Relaxed structures: TiSn3NbS10

One point defect at a time was put into TiSn3NbS10: S vacancy (site 1 of 10); S vacancy (site 8 of 10); S-on-Sn antisite (site 1 of 3). The perfect cell has 45 atoms. Its lattice was held, and the atoms relaxed.

A neutral S vacancy (site 1 of 10) in TiSn3NbS10 (P3m1), 45-atom cell, relaxed in r2SCAN+D3(BJ):
44
Lattice="5.3378 -3.0818 0 5.3378 3.0818 0 0 0 29.4488" pbc="T T T"
Sn 0.234 -0.133 0.434
S 8.605 -1.191 1.346
S 5.336 -0.69 1.346
S 3.357 -1.938 4.331
S 6.905 -1.948 4.345
S 5.141 1.159 4.345
Sn 3.356 0.115 5.832
Sn 6.917 0.12 5.832
Sn 5.138 -2.966 5.853
S 1.59 -0.917 7.34
S 5.138 -0.906 7.333
S 8.692 -0.914 7.333
S 3.513 -2.028 10.425
S 7.071 -2.028 10.425
S 5.292 1.054 10.425
Sn 5.296 -3.057 11.923
Sn 3.517 0.024 11.922
Sn 7.075 0.024 11.922
S 1.741 -1.005 13.419
S 5.3 -1.005 13.419
S 8.858 -1.005 13.419
S 3.604 -2.081 16.341
S 1.824 1.001 16.341
S 5.383 1.001 16.341
Nb 0.072 -0.041 17.785
Nb 3.631 -0.041 17.786
Nb 7.189 -0.041 17.786
S 1.828 -1.055 19.228
S 5.387 -1.056 19.228
S 3.607 2.026 19.228
S 3.692 -2.131 22.1
S 1.907 0.951 22.102
S 5.468 0.955 22.102
Ti 3.686 -0.073 23.433
Ti 7.244 -0.074 23.435
Ti 0.124 -0.071 23.472
S 1.918 -1.106 24.784
S 5.467 -1.1 24.788
S 3.688 1.981 24.788
S 1.84 0.856 27.684
S 5.518 1.063 27.685
S 3.806 -2.195 28.055
Sn 7.142 -0.205 29.035
Sn 3.751 0.084 29.035

A neutral S vacancy (site 8 of 10) in TiSn3NbS10 (P3m1), 45-atom cell, relaxed in r2SCAN+D3(BJ):
{"group": "P31m", "cell": {"a": 6.164, "c": 29.449}, "sites": [["Nb", "3c", 0, 0.669, 0.3955], ["S", "1a", 0, 0, 0.0573], ["S", "1a", 0, 0, 0.4447], ["S", "1a", 0, 0, 0.645], ["S", "1a", 0, 0, 0.8512], ["S", "2b", "1/3", "2/3", 0.0576], ["S", "2b", "1/3", "2/3", 0.2502], ["S", "2b", "1/3", "2/3", 0.4443], ["S", "2b", "1/3", "2/3", 0.645], ["S", "2b", "1/3", "2/3", 0.8511], ["S", "3c", 0, 0.2964, 0.1602], ["S", "3c", 0, 0.3331, 0.3462], ["S", "3c", 0, 0.3333, 0.7495], ["S", "3c", 0, 0.3334, 0.5433], ["S", "3c", 0, 0.3334, 0.9558], ["Sn", "3c", 0, 0.6664, 0.0066], ["Sn", "3c", 0, 0.6667, 0.8003], ["Sn", "3c", 0, 0.6667, 0.5941], ["Ti", "3c", 0, 0.6056, 0.2007]]}

A neutral S vacancy (site 8 of 10) in TiSn3NbS10 (P3m1), 45-atom cell, relaxed in rVV10:
{"group": "P31m", "cell": {"a": 6.272, "c": 29.232}, "sites": [["Nb", "3c", 0, 0.6704, 0.3958], ["S", "1a", 0, 0, 0.0581], ["S", "1a", 0, 0, 0.446], ["S", "1a", 0, 0, 0.6469], ["S", "1a", 0, 0, 0.8526], ["S", "2b", "1/3", "2/3", 0.0584], ["S", "2b", "1/3", "2/3", 0.2506], ["S", "2b", "1/3", "2/3", 0.4452], ["S", "2b", "1/3", "2/3", 0.6469], ["S", "2b", "1/3", "2/3", 0.8526], ["S", "3c", 0, 0.2958, 0.1598], ["S", "3c", 0, 0.3329, 0.3459], ["S", "3c", 0, 0.3333, 0.748], ["S", "3c", 0, 0.3334, 0.5423], ["S", "3c", 0, 0.3335, 0.9536], ["Sn", "3c", 0, 0.6663, 0.0059], ["Sn", "3c", 0, 0.6667, 0.8002], ["Sn", "3c", 0, 0.6667, 0.5946], ["Ti", "3c", 0, 0.6039, 0.2005]]}

A neutral S-on-Sn antisite (site 1 of 3) in TiSn3NbS10 (P3m1), 45-atom cell, relaxed in r2SCAN+D3(BJ):
{"group": "P31m", "cell": {"a": 6.164, "c": 29.449}, "sites": [["Nb", "1a", 0, 0, 0.395], ["Nb", "2b", "1/3", "2/3", 0.395], ["S", "1a", 0, 0, 0.0066], ["S", "3c", 0, 0.3174, 0.0558], ["S", "3c", 0, 0.333, 0.2481], ["S", "3c", 0, 0.3333, 0.4441], ["S", "3c", 0, 0.3334, 0.6454], ["S", "3c", 0, 0.3342, 0.8524], ["S", "3c", 0, 0.6661, 0.1569], ["S", "3c", 0, 0.6667, 0.346], ["S", "3c", 0, 0.6667, 0.5437], ["S", "3c", 0, 0.6672, 0.7507], ["S", "3c", 0, 0.6824, 0.957], ["Sn", "1a", 0, 0, 0.5946], ["Sn", "1a", 0, 0, 0.8018], ["Sn", "2b", "1/3", "2/3", 0.0064], ["Sn", "2b", "1/3", "2/3", 0.5946], ["Sn", "2b", "1/3", "2/3", 0.8014], ["Ti", "1a", 0, 0, 0.2025], ["Ti", "2b", "1/3", "2/3", 0.2024]]}

A neutral S-on-Sn antisite (site 1 of 3) in TiSn3NbS10 (P3m1), 45-atom cell, relaxed in rVV10:
{"group": "P31m", "cell": {"a": 6.272, "c": 29.232}, "sites": [["Nb", "1a", 0, 0, 0.3955], ["Nb", "2b", "1/3", "2/3", 0.3956], ["S", "1a", 0, 0, 0.0062], ["S", "3c", 0, 0.3178, 0.0568], ["S", "3c", 0, 0.3333, 0.4454], ["S", "3c", 0, 0.3334, 0.6475], ["S", "3c", 0, 0.3339, 0.2481], ["S", "3c", 0, 0.3347, 0.8539], ["S", "3c", 0, 0.6665, 0.1558], ["S", "3c", 0, 0.6665, 0.3458], ["S", "3c", 0, 0.6667, 0.5428], ["S", "3c", 0, 0.6676, 0.7493], ["S", "3c", 0, 0.6819, 0.9548], ["Sn", "1a", 0, 0, 0.5952], ["Sn", "1a", 0, 0, 0.802], ["Sn", "2b", "1/3", "2/3", 0.0055], ["Sn", "2b", "1/3", "2/3", 0.5952], ["Sn", "2b", "1/3", "2/3", 0.8014], ["Ti", "1a", 0, 0, 0.2056], ["Ti", "2b", "1/3", "2/3", 0.2]]}
